Relaxed structures: K4Cu8Nb4TeSe15

A second Te atom was put on Se sites at different distances from the first, in Te-doped KCu2NbSe4. All runs used one cell of 32 atoms, in which the atoms and the lattice relaxed.

K4Cu8Nb4TeSe15 (Cm), relaxed in HSE06:
{"group": "Cm", "cell": {"a": 11.499, "b": 15.635, "c": 10.186, "beta": 106.42}, "sites": [["Cu", "2a", 0.4489, 0, 0.7914], ["Cu", "2a", 0.4504, 0.5, 0.7926], ["Cu", "4b", 0.0549, 0.2497, 0.2114], ["Cu", "4b", 0.2424, 0.3746, 0.0001], ["Cu", "4b", 0.2447, 0.1249, 0.0023], ["K", "2a", 0.4497, 0, 0.3617], ["K", "2a", 0.475, 0.5, 0.3517], ["K", "4b", 0.2771, 0.2477, 0.6343], ["Nb", "2a", 0.1959, 0.5, 0.7862], ["Nb", "2a", 0.1987, 0, 0.7875], ["Nb", "4b", 0.3061, 0.2506, 0.2161], ["Se", "2a", 0.2717, 0, 0.5889], ["Se", "2a", 0.369, 0.5, 0.9903], ["Se", "2a", 0.3716, 0, 0.9928], ["Se", "4b", 0.0757, 0.3742, 0.7891], ["Se", "4b", 0.0782, 0.1257, 0.7914], ["Se", "4b", 0.1824, 0.3755, 0.2117], ["Se", "4b", 0.1843, 0.1243, 0.214], ["Se", "4b", 0.3754, 0.2502, 0.0104], ["Se", "4b", 0.4787, 0.252, 0.414], ["Te", "2a", 0.2714, 0.5, 0.5674]]}

K4Cu8Nb4TeSe15 (Cm), relaxed in PBEsol:
{"group": "Cm", "cell": {"a": 11.27, "b": 15.191, "c": 9.897, "beta": 106.65}, "sites": [["Cu", "2a", 0.4478, 0, 0.789], ["Cu", "2a", 0.4497, 0.5, 0.7917], ["Cu", "4b", 0.055, 0.2495, 0.2136], ["Cu", "4b", 0.2424, 0.3746, 0], ["Cu", "4b", 0.2453, 0.125, 0.002], ["K", "2a", 0.4519, 0, 0.3622], ["K", "2a", 0.4772, 0.5, 0.3535], ["K", "4b", 0.28, 0.2469, 0.634], ["Nb", "2a", 0.1947, 0.5, 0.7831], ["Nb", "2a", 0.1971, 0, 0.7845], ["Nb", "4b", 0.3064, 0.2508, 0.2189], ["Se", "2a", 0.2727, 0, 0.58], ["Se", "2a", 0.373, 0.5, 0.9947], ["Se", "2a", 0.376, 0, 0.9964], ["Se", "4b", 0.0713, 0.3703, 0.7885], ["Se", "4b", 0.0736, 0.1296, 0.7916], ["Se", "4b", 0.1777, 0.3794, 0.2115], ["Se", "4b", 0.1802, 0.1206, 0.2134], ["Se", "4b", 0.3778, 0.2504, 0.0065], ["Se", "4b", 0.4848, 0.2524, 0.4229], ["Te", "2a", 0.2731, 0.5, 0.5589]]}

K4Cu8Nb4TeSe15 (Cm), relaxed in r2SCAN:
{"group": "Cm", "cell": {"a": 11.387, "b": 15.449, "c": 10.091, "beta": 106.49}, "sites": [["Cu", "2a", 0.4483, 0, 0.7917], ["Cu", "2a", 0.4501, 0.5, 0.7943], ["Cu", "4b", 0.0543, 0.2494, 0.2107], ["Cu", "4b", 0.242, 0.3745, 0.9998], ["Cu", "4b", 0.2453, 0.125, 0.0023], ["K", "2a", 0.4517, 0, 0.3603], ["K", "2a", 0.4773, 0.5, 0.3517], ["K", "4b", 0.2807, 0.2468, 0.6357], ["Nb", "2a", 0.1951, 0.5, 0.7852], ["Nb", "2a", 0.1977, 0, 0.7866], ["Nb", "4b", 0.306, 0.2508, 0.2169], ["Se", "2a", 0.2733, 0, 0.5857], ["Se", "2a", 0.3708, 0.5, 0.9936], ["Se", "2a", 0.3739, 0, 0.9954], ["Se", "4b", 0.0728, 0.3722, 0.7904], ["Se", "4b", 0.0755, 0.1277, 0.7939], ["Se", "4b", 0.1782, 0.3773, 0.2091], ["Se", "4b", 0.1812, 0.1224, 0.212], ["Se", "4b", 0.3761, 0.2504, 0.0075], ["Se", "4b", 0.4829, 0.2525, 0.417], ["Te", "2a", 0.274, 0.5, 0.5649]]}

K2Cu4Nb2TeSe7 (P1), close pair, relaxed in HSE06:
32
Lattice="-7.8805 -0.0445 -5.7754 7.867 0.048 -5.7575 -0.0615 -9.7883 -2.8803" pbc="T T T"
Te 0.051 -7.636 -11.482
Cu -2.146 -7.719 -10.088
Nb 1.98 -2.09 -10.098
Cu -0.009 -0.013 -10.034
K -5.888 -6.362 -8.846
Se -3.945 -2.071 -8.761
Se -0.006 -2.088 -8.729
Se 3.924 -2.065 -8.677
Se -2.049 -9.695 -8.608
Se 5.86 -9.658 -8.614
Se -2.291 -5.753 -8.615
Se 5.763 -5.716 -8.645
K 2.091 -6.164 -8.437
Cu -5.885 -2.043 -7.257
Nb -2.101 -7.69 -7.215
Nb 5.805 -7.645 -7.231
Cu 1.937 -2.03 -7.231
Cu -0.061 -9.725 -7.149
Se -0.093 -7.635 -5.865
Te -5.828 -4.255 -5.862
Se -4.015 -7.809 -5.765
Se 3.831 -7.714 -5.841
Se 1.907 -3.998 -5.76
Se 1.952 -0.052 -5.761
K -1.903 -3.593 -5.672
Se -5.888 -0.134 -5.728
K 5.931 -3.599 -5.634
Nb 1.95 -2.051 -4.355
Cu -2.02 -7.747 -4.344
Cu 3.931 0.025 -4.298
Cu -3.927 -0.055 -4.227
Se 0.005 -1.989 -2.931

K2Cu4Nb2TeSe7 (P1), close pair, relaxed in PBEsol:
32
Lattice="-7.6404 -0.0531 -5.6444 7.6509 0.0208 -5.6588 -0.0439 -9.51 -2.8534" pbc="T T T"
Te 0.147 -7.469 -11.234
Cu -2.051 -7.495 -9.909
Nb 1.946 -2.09 -9.893
Cu 0 -0.061 -9.838
K -5.71 -6.188 -8.678
Se 5.656 -5.497 -8.563
Se -1.971 -9.469 -8.501
Se 5.701 -9.447 -8.524
Se -2.139 -5.517 -8.514
Se -0.047 -2.073 -8.509
Se -3.75 -2.022 -8.511
Se 3.892 -2.019 -8.455
K 1.973 -6.017 -8.295
Cu 3.774 -9.496 -7.069
Nb -1.994 -7.457 -7.095
Nb 5.665 -7.425 -7.127
Cu -5.7 -2.011 -7.092
Cu 1.902 -2.014 -7.082
Cu -0.043 -9.487 -7.039
Te -5.624 -4.222 -5.768
Se 0.006 -7.469 -5.715
Se 3.685 -7.499 -5.724
Se 1.897 -3.984 -5.683
Se 1.898 -0.039 -5.684
Se -3.923 -7.568 -5.643
K -1.835 -3.484 -5.618
K 5.723 -3.494 -5.624
Se -5.72 -0.1 -5.637
Cu -1.937 -7.509 -4.279
Nb 1.908 -2.041 -4.259
Cu -3.813 -0.045 -4.139
Se -0.047 -1.967 -2.828

K2Cu4Nb2TeSe7 (P1), close pair, relaxed in r2SCAN:
32
Lattice="-7.7806 -0.0553 -5.7129 7.7763 0.0362 -5.7073 -0.0584 -9.7029 -2.8713" pbc="T T T"
Te 0.086 -7.615 -11.351
Cu -2.118 -7.671 -10.004
Nb 1.967 -2.097 -9.991
Cu -0.007 -0.038 -9.934
K -5.848 -6.328 -8.787
Se -2.022 -9.65 -8.558
Se 5.791 -9.615 -8.57
Se -2.235 -5.686 -8.586
Se 5.719 -5.652 -8.629
Se -0.028 -2.075 -8.605
Se -3.853 -2.04 -8.624
Se 3.919 -2.038 -8.553
K 2.023 -6.148 -8.38
Nb -2.059 -7.625 -7.16
Nb 5.74 -7.58 -7.184
Cu -5.806 -2.024 -7.17
Cu 1.926 -2.022 -7.151
Cu -0.058 -9.665 -7.1
Cu 3.827 -9.683 -7.127
Se 3.756 -7.666 -5.78
Se -0.046 -7.616 -5.789
Te -5.737 -4.247 -5.831
Se -3.979 -7.76 -5.696
Se 1.916 -4.003 -5.731
K -1.871 -3.539 -5.677
K 5.823 -3.537 -5.659
Se -5.818 -0.112 -5.679
Se 1.932 -0.043 -5.718
Cu -1.985 -7.692 -4.315
Nb 1.938 -2.055 -4.301
Cu -3.877 -0.057 -4.182
Se -0.02 -1.972 -2.868

K2Cu4Nb2TeSe7 (P1), middle pair, relaxed in HSE06:
32
Lattice="-7.812 0.0015 -5.7611 7.8213 0.0007 -5.7736 0.0028 -9.8638 -2.8816" pbc="T T T"
Se 0.018 -7.811 -11.57
Cu -1.947 -7.809 -10.101
Nb 1.962 -2.1 -10.089
Cu 0.002 -0.006 -10.004
K -5.827 -6.391 -8.769
Te 5.893 -5.618 -8.692
Se -3.892 -2.051 -8.704
Se -0.003 -2.069 -8.691
Se 3.924 -2.062 -8.7
Se -1.951 -9.77 -8.621
Se 5.87 -9.756 -8.621
Se -1.967 -5.825 -8.645
K 1.949 -6.286 -8.446
Nb -1.954 -7.763 -7.228
Nb 5.875 -7.768 -7.206
Cu 1.967 -2.052 -7.223
Cu -5.865 -2.048 -7.231
Cu 0.012 -9.854 -7.145
Cu 3.914 -9.857 -7.138
K -1.925 -3.477 -5.883
Se -3.911 -7.806 -5.826
Se 0.015 -7.796 -5.83
Se 3.903 -7.799 -5.817
Te -5.854 -4.246 -5.808
Se 1.957 -4.033 -5.764
Se -5.867 -0.11 -5.725
Se 1.963 -0.086 -5.747
K 5.84 -3.573 -5.563
Nb 1.957 -2.092 -4.351
Cu -1.949 -7.813 -4.347
Cu -3.905 -0.005 -4.244
Se -0.006 -2.05 -2.957

K2Cu4Nb2TeSe7 (P1), middle pair, relaxed in PBEsol:
32
Lattice="-7.5862 0.0017 -5.6419 7.5993 0.0002 -5.6595 0.0042 -9.5777 -2.8236" pbc="T T T"
Se 0.083 -7.581 -11.284
Cu -1.888 -7.559 -9.891
Nb 1.912 -2.068 -9.883
Cu 0.009 -0.003 -9.8
K -5.637 -6.201 -8.62
Te 5.734 -5.374 -8.562
Se -1.895 -9.52 -8.483
Se 5.708 -9.515 -8.483
Se -1.912 -5.574 -8.509
Se -3.723 -1.986 -8.475
Se -0.056 -2.007 -8.471
Se 3.877 -2.008 -8.476
K 1.874 -6.117 -8.314
Nb -1.898 -7.51 -7.073
Nb 5.712 -7.515 -7.06
Cu -5.695 -1.999 -7.077
Cu 1.915 -2.016 -7.072
Cu 0.012 -9.57 -7.004
Cu 3.805 -9.572 -6.999
K -1.85 -3.382 -5.79
Se -3.856 -7.583 -5.652
Se 0.074 -7.576 -5.662
Se 3.736 -7.573 -5.659
Te -5.681 -4.204 -5.733
Se 1.897 -3.999 -5.687
Se 1.908 -0.049 -5.67
Se -5.696 -0.066 -5.64
K 5.657 -3.454 -5.491
Cu -1.89 -7.576 -4.253
Nb 1.899 -2.06 -4.255
Cu -3.79 -0.008 -4.154
Se -0.066 -1.989 -2.845

K2Cu4Nb2TeSe7 (P1), middle pair, relaxed in r2SCAN:
32
Lattice="-7.7122 0.0013 -5.699 7.7257 -0.0001 -5.7171 0.0042 -9.7818 -2.8529" pbc="T T T"
Se 0.055 -7.773 -11.41
Cu -1.921 -7.752 -9.991
Nb 1.945 -2.091 -9.982
Cu 0.007 -0.009 -9.897
K -5.729 -6.352 -8.712
Se 5.802 -9.708 -8.55
Se -1.943 -5.751 -8.592
Te 5.828 -5.551 -8.643
Se -3.811 -2.011 -8.577
Se -0.03 -2.036 -8.57
Se 3.912 -2.023 -8.571
Se -1.926 -9.713 -8.547
K 1.903 -6.267 -8.4
Cu 0.014 -9.77 -7.074
Cu 3.868 -9.776 -7.069
Nb -1.93 -7.689 -7.147
Nb 5.807 -7.699 -7.131
Cu -5.789 -2.015 -7.146
Cu 1.945 -2.03 -7.142
K -1.881 -3.436 -5.856
Te -5.773 -4.232 -5.785
Se -3.89 -7.767 -5.724
Se 0.048 -7.753 -5.736
Se 3.825 -7.755 -5.73
Se 1.929 -4.026 -5.737
Se -5.791 -0.079 -5.676
Se 1.939 -0.061 -5.706
K 5.75 -3.508 -5.55
Cu -1.92 -7.763 -4.294
Nb 1.93 -2.082 -4.299
Cu -3.854 -0.006 -4.194
Se -0.038 -2.004 -2.887

K2Cu4Nb2TeSe7 (Cm), far pair, relaxed in HSE06:
{"group": "Cm", "cell": {"a": 11.529, "b": 15.617, "c": 10.318, "beta": 106.14}, "sites": [["Cu", "2a", 0.4506, 0.5, 0.7957], ["Cu", "2a", 0.4506, 0, 0.796], ["Cu", "4b", 0.0547, 0.2501, 0.2108], ["Cu", "4b", 0.2441, 0.1253, 0.0028], ["Cu", "4b", 0.2443, 0.3747, 0.0029], ["K", "2a", 0.4614, 0, 0.3447], ["K", "2a", 0.4615, 0.5, 0.3451], ["K", "4b", 0.2728, 0.25, 0.6321], ["Nb", "2a", 0.1975, 0, 0.7913], ["Nb", "2a", 0.1975, 0.5, 0.7914], ["Nb", "4b", 0.3061, 0.25, 0.2153], ["Se", "2a", 0.3702, 0, 0.9918], ["Se", "2a", 0.3703, 0.5, 0.9917], ["Se", "4b", 0.0782, 0.1258, 0.7956], ["Se", "4b", 0.0783, 0.3742, 0.7959], ["Se", "4b", 0.1832, 0.1244, 0.2117], ["Se", "4b", 0.1834, 0.3757, 0.2118], ["Se", "4b", 0.3762, 0.25, 0.0125], ["Se", "4b", 0.4774, 0.2498, 0.4105], ["Te", "2a", 0.2725, 0.5, 0.5742], ["Te", "2a", 0.2727, 0, 0.5742]]}

K2Cu4Nb2TeSe7 (Cm), far pair, relaxed in PBEsol:
{"group": "Cm", "cell": {"a": 11.293, "b": 15.169, "c": 10.025, "beta": 106.46}, "sites": [["Cu", "2a", 0.4496, 0, 0.7944], ["Cu", "2a", 0.4496, 0.5, 0.7946], ["Cu", "4b", 0.0548, 0.2499, 0.2131], ["Cu", "4b", 0.2439, 0.3747, 0.0025], ["Cu", "4b", 0.2441, 0.1253, 0.0025], ["K", "2a", 0.4634, 0.5, 0.345], ["K", "2a", 0.4635, 0, 0.3453], ["K", "4b", 0.2787, 0.25, 0.6346], ["Nb", "2a", 0.1958, 0.5, 0.7877], ["Nb", "2a", 0.1958, 0, 0.7878], ["Nb", "4b", 0.3064, 0.25, 0.2181], ["Se", "2a", 0.3741, 0.5, 0.9955], ["Se", "2a", 0.3742, 0, 0.9955], ["Se", "4b", 0.0733, 0.3702, 0.795], ["Se", "4b", 0.0733, 0.1298, 0.7951], ["Se", "4b", 0.1789, 0.3795, 0.2113], ["Se", "4b", 0.179, 0.1205, 0.2114], ["Se", "4b", 0.3783, 0.25, 0.0086], ["Se", "4b", 0.4837, 0.2501, 0.4195], ["Te", "2a", 0.2735, 0, 0.5653], ["Te", "2a", 0.2737, 0.5, 0.5654]]}

K2Cu4Nb2TeSe7 (Cm), far pair, relaxed in r2SCAN:
{"group": "Cm", "cell": {"a": 11.41, "b": 15.428, "c": 10.228, "beta": 106.26}, "sites": [["Cu", "2a", 0.4498, 0.5, 0.7965], ["Cu", "2a", 0.4499, 0, 0.7968], ["Cu", "4b", 0.0541, 0.2501, 0.21], ["Cu", "4b", 0.2439, 0.1253, 0.0025], ["Cu", "4b", 0.2441, 0.3747, 0.0026], ["K", "2a", 0.4633, 0, 0.3438], ["K", "2a", 0.4633, 0.5, 0.3443], ["K", "4b", 0.2792, 0.25, 0.6366], ["Nb", "2a", 0.1963, 0, 0.79], ["Nb", "2a", 0.1963, 0.5, 0.7902], ["Nb", "4b", 0.306, 0.25, 0.216], ["Se", "2a", 0.3721, 0, 0.9944], ["Se", "2a", 0.3722, 0.5, 0.9943], ["Se", "4b", 0.0751, 0.128, 0.7972], ["Se", "4b", 0.0751, 0.372, 0.7974], ["Se", "4b", 0.1795, 0.1224, 0.2091], ["Se", "4b", 0.1798, 0.3776, 0.2092], ["Se", "4b", 0.3767, 0.25, 0.0096], ["Se", "4b", 0.4817, 0.2498, 0.4134], ["Te", "2a", 0.2742, 0.5, 0.5712], ["Te", "2a", 0.2744, 0, 0.5713]]}

KCu2NbSe4 (Cm), relaxed in HSE06:
{"group": "Cm", "cell": {"a": 11.467, "b": 15.664, "c": 10.061, "beta": 106.56}, "sites": [["Cu", "2a", 0.4492, 0.5, 0.7881], ["Cu", "2a", 0.4492, 0, 0.7882], ["Cu", "4b", 0.0552, 0.2501, 0.2119], ["Cu", "4b", 0.2434, 0.125, 0.9999], ["Cu", "4b", 0.2437, 0.375, 0.0001], ["K", "2a", 0.4609, 0, 0.3668], ["K", "2a", 0.461, 0.5, 0.3669], ["K", "4b", 0.2777, 0.2502, 0.6332], ["Nb", "2a", 0.1978, 0, 0.7829], ["Nb", "2a", 0.1978, 0.5, 0.7831], ["Nb", "4b", 0.3063, 0.2499, 0.217], ["Se", "2a", 0.2711, 0.5, 0.5827], ["Se", "2a", 0.2713, 0, 0.5827], ["Se", "2a", 0.3707, 0, 0.9915], ["Se", "2a", 0.3709, 0.5, 0.9915], ["Se", "4b", 0.0763, 0.1255, 0.7854], ["Se", "4b", 0.0764, 0.3745, 0.7857], ["Se", "4b", 0.1835, 0.1245, 0.2143], ["Se", "4b", 0.1838, 0.3755, 0.2146], ["Se", "4b", 0.3751, 0.25, 0.0085], ["Se", "4b", 0.4799, 0.2498, 0.4173]]}

KCu2NbSe4 (Cm), relaxed in PBEsol:
{"group": "Cm", "cell": {"a": 11.24, "b": 15.199, "c": 9.781, "beta": 106.69}, "sites": [["Cu", "2a", 0.4481, 0, 0.7859], ["Cu", "2a", 0.4481, 0.5, 0.786], ["Cu", "4b", 0.0551, 0.2499, 0.2141], ["Cu", "4b", 0.2436, 0.375, 0.9999], ["Cu", "4b", 0.2437, 0.125, 0], ["K", "2a", 0.4641, 0.5, 0.3666], ["K", "2a", 0.4642, 0, 0.3667], ["K", "4b", 0.2807, 0.2499, 0.6333], ["Nb", "2a", 0.1965, 0.5, 0.78], ["Nb", "2a", 0.1965, 0, 0.7801], ["Nb", "4b", 0.3064, 0.25, 0.22], ["Se", "2a", 0.2726, 0, 0.5741], ["Se", "2a", 0.2727, 0.5, 0.5741], ["Se", "2a", 0.3749, 0.5, 0.9952], ["Se", "2a", 0.375, 0, 0.9952], ["Se", "4b", 0.072, 0.3704, 0.7857], ["Se", "4b", 0.0721, 0.1296, 0.7859], ["Se", "4b", 0.179, 0.3795, 0.2141], ["Se", "4b", 0.1792, 0.1204, 0.2142], ["Se", "4b", 0.3774, 0.25, 0.0049], ["Se", "4b", 0.4855, 0.2501, 0.426]]}

KCu2NbSe4 (Cm), relaxed in r2SCAN:
{"group": "Cm", "cell": {"a": 11.354, "b": 15.454, "c": 9.968, "beta": 106.55}, "sites": [["Cu", "2a", 0.4487, 0.5, 0.7887], ["Cu", "2a", 0.4488, 0, 0.7888], ["Cu", "4b", 0.0544, 0.2501, 0.2113], ["Cu", "4b", 0.2433, 0.125, 0.9999], ["Cu", "4b", 0.2434, 0.375, 0], ["K", "2a", 0.464, 0, 0.3651], ["K", "2a", 0.4641, 0.5, 0.3652], ["K", "4b", 0.2815, 0.2501, 0.6348], ["Nb", "2a", 0.197, 0, 0.782], ["Nb", "2a", 0.197, 0.5, 0.7821], ["Nb", "4b", 0.306, 0.25, 0.218], ["Se", "2a", 0.2735, 0.5, 0.5798], ["Se", "2a", 0.2736, 0, 0.5798], ["Se", "2a", 0.3728, 0, 0.9942], ["Se", "2a", 0.3729, 0.5, 0.9942], ["Se", "4b", 0.0736, 0.1277, 0.7875], ["Se", "4b", 0.0737, 0.3723, 0.7877], ["Se", "4b", 0.1798, 0.1223, 0.2123], ["Se", "4b", 0.1799, 0.3777, 0.2124], ["Se", "4b", 0.3757, 0.25, 0.0059], ["Se", "4b", 0.4836, 0.2499, 0.4202]]}
